Relaxed structures: Ca5LaN4

Films of Ca5LaN4 with (010) faces were cut to different thicknesses. Each has the bulk's composition, and bare surfaces. Indices refer to the conventional cell of the ordered crystal (C2/m). The in-plane lattice was held at the bulk's, and all atoms relaxed.

Ca5LaN4 (C2/m), relaxed in PBEsol:
{"group": "C2/m", "cell": {"a": 15.497, "b": 3.602, "c": 7.317, "beta": 102.07}, "sites": [["Ca", "2a", 0, 0, 0], ["Ca", "4i", 0.1544, 0.5, 0.7935], ["Ca", "4i", 0.1695, 0.5, 0.3713], ["La", "2c", 0, 0, 0.5], ["N", "4i", 0.0025, 0.5, 0.2452], ["N", "4i", 0.1702, 0, 0.5956]]}

The (010) surface of Ca5LaN4 (C2/m), 3.6 Å film, relaxed in r2SCAN:
20
Lattice="7.3936 0.019 0 -3.2595 15.2666 0 0 0 14.8011" pbc="T T F"
Ca -1.63 7.633 5.935
Ca 5.892 1.56 6.408
Ca -1.758 13.725 6.408
La 2.067 7.643 6.479
Ca 2.02 2.731 6.856
Ca 2.114 12.554 6.856
N 1.592 5.225 7.304
N 2.542 10.061 7.304
N 1.553 0.524 7.395
N 4.211 7.128 7.407
N -0.077 8.158 7.407
N 2.581 14.761 7.395
N 4.172 2.428 7.497
N -0.038 12.858 7.497
Ca 3.743 4.921 7.945
Ca 0.391 10.365 7.945
La 3.697 0.01 8.322
Ca -0.129 6.092 8.393
Ca 4.263 9.194 8.393
Ca 0 0 8.866

The (010) surface of Ca5LaN4 (C2/m), 3.6 Å film, relaxed in PBEsol:
20
Lattice="7.3152 0.0038 0 -3.256 15.1504 0 0 0 14.8011" pbc="T T F"
Ca -1.628 7.575 6.058
Ca 5.714 1.593 6.357
La 2.03 7.577 6.442
Ca -1.655 13.561 6.357
Ca 1.978 2.689 6.84
Ca 2.081 12.466 6.84
N 1.599 0.453 7.334
N 1.605 5.163 7.257
N 2.454 9.991 7.257
N 2.461 14.701 7.334
N 4.082 2.416 7.545
N 4.089 7.126 7.467
N -0.029 8.029 7.467
N -0.023 12.738 7.545
Ca 3.709 4.89 7.961
Ca 0.35 10.264 7.961
La 3.658 0.002 8.359
Ca -0.027 5.986 8.444
Ca 4.086 9.168 8.444
Ca 0 0 8.743

The (010) surface of Ca5LaN4 (C2/m), 5.4 Å film, relaxed in r2SCAN:
30
Lattice="7.3936 0.019 0 -3.2595 15.2666 0 0 0 16.6022" pbc="T T F"
Ca 6.495 1.284 5.749
Ca -2.361 14.002 5.749
N 1.267 0.831 6.417
Ca 2.494 2.828 6.434
Ca 1.641 12.457 6.434
N 2.868 14.454 6.417
La 2.067 7.643 6.481
N 2.096 5.231 6.706
N 2.038 10.054 6.706
Ca -1.63 7.633 6.779
Ca 0 0 8.301
La 3.697 0.01 8.301
N 3.934 2.405 8.301
Ca 3.753 5.042 8.301
Ca 0.508 5.144 8.301
N 0.105 7.604 8.301
N 4.029 7.681 8.301
Ca 3.626 10.141 8.301
Ca 0.381 10.243 8.301
N 0.2 12.881 8.301
Ca -1.63 7.633 9.823
N 2.096 5.231 9.897
N 2.038 10.054 9.897
La 2.067 7.643 10.121
N 1.267 0.831 10.185
Ca 2.494 2.828 10.168
Ca 1.641 12.457 10.168
N 2.868 14.454 10.185
Ca 6.495 1.284 10.853
Ca -2.361 14.002 10.853

The (010) surface of Ca5LaN4 (C2/m), 5.4 Å film, relaxed in PBEsol:
30
Lattice="7.3152 0.0038 0 -3.256 15.1504 0 0 0 16.6022" pbc="T T F"
Ca 6.434 1.269 5.766
Ca -2.375 13.885 5.766
N 1.262 0.81 6.43
N 2.797 14.344 6.43
Ca 2.465 2.795 6.452
La 2.03 7.577 6.5
Ca 1.594 12.359 6.452
N 2.06 5.193 6.723
N 1.999 9.961 6.723
Ca -1.628 7.575 6.785
Ca 0 0 8.301
La 3.658 0.002 8.301
N 3.869 2.384 8.301
Ca 3.708 4.999 8.301
Ca 0.48 5.079 8.301
N 0.091 7.535 8.301
N 3.969 7.619 8.301
Ca 3.579 10.075 8.301
Ca 0.351 10.155 8.301
N 0.19 12.77 8.301
Ca -1.628 7.575 9.818
N 2.06 5.193 9.879
N 1.999 9.961 9.879
La 2.03 7.577 10.102
N 1.262 0.81 10.172
Ca 2.465 2.795 10.15
Ca 1.594 12.359 10.15
N 2.797 14.344 10.172
Ca 6.434 1.269 10.836
Ca -2.375 13.885 10.836

The (010) surface of Ca5LaN4 (C2/m), 7.2 Å film, relaxed in r2SCAN:
40
Lattice="7.3936 0.019 0 -3.2595 15.2666 0 0 0 18.4033" pbc="T T F"
Ca -1.63 7.633 6.346
La 2.067 7.643 6.427
Ca 6.393 1.387 6.527
Ca 2.625 2.835 6.503
Ca 1.509 12.45 6.503
Ca -2.259 13.899 6.527
N 2.184 5.097 6.979
N 1.95 10.189 6.979
N 1.35 0.946 7.205
N 2.784 14.34 7.205
N 4.587 2.282 7.823
N 0.125 7.604 7.823
N 4.01 7.681 7.823
N -0.453 13.004 7.823
La 3.697 0.01 8.248
Ca 0.431 5.22 8.296
Ca 3.925 5.205 8.254
Ca 0.209 10.08 8.254
Ca 3.703 10.065 8.296
Ca 0 0 8.947
Ca -1.63 7.633 9.456
Ca 1.839 2.447 10.15
Ca 5.333 2.432 10.108
Ca 2.295 12.838 10.15
Ca -1.199 12.853 10.108
La 2.067 7.643 10.156
N 5.639 0.048 10.58
N 1.176 5.37 10.581
N 2.958 9.915 10.581
N -1.505 15.238 10.58
N 4.414 6.707 11.198
N -0.28 8.579 11.198
N 3.58 2.555 11.424
N 0.554 12.73 11.424
Ca 3.139 4.817 11.9
Ca -0.629 6.265 11.877
Ca 4.763 9.02 11.877
Ca 0.995 10.468 11.9
La 3.697 0.01 11.977
Ca 0 0 12.057

The (010) surface of Ca5LaN4 (C2/m), 7.2 Å film, relaxed in PBEsol:
40
Lattice="7.3152 0.0038 0 -3.256 15.1504 0 0 0 18.4033" pbc="T T F"
Ca -1.628 7.575 6.378
La 2.03 7.577 6.44
Ca 6.321 1.367 6.548
Ca 2.603 2.811 6.525
Ca 1.456 12.344 6.525
Ca -2.262 13.787 6.548
N 2.149 5.074 6.989
N 1.91 10.08 6.989
N 1.35 0.929 7.229
N 2.709 14.225 7.229
N 4.532 2.258 7.841
N 0.112 7.533 7.835
N 3.947 7.621 7.835
N -0.473 12.897 7.841
La 3.658 0.002 8.266
Ca 0.4 5.163 8.303
Ca 3.855 5.176 8.302
Ca 0.204 9.978 8.302
Ca 3.659 9.991 8.303
Ca 0 0 8.946
Ca -1.628 7.575 9.457
Ca 1.832 2.403 10.101
Ca 5.287 2.416 10.101
La 2.03 7.577 10.137
Ca -1.228 12.738 10.101
Ca 2.227 12.751 10.101
N 5.575 0.046 10.569
N 1.155 5.321 10.562
N 2.904 9.833 10.562
N -1.516 15.108 10.569
N 4.337 6.65 11.175
N -0.278 8.505 11.175
N 3.538 2.505 11.414
N 0.521 12.649 11.414
Ca 3.084 4.768 11.879
Ca -0.634 6.212 11.855
Ca 4.693 8.942 11.855
Ca 0.975 10.386 11.879
Ca 0 0 12.025
La 3.658 0.002 11.964
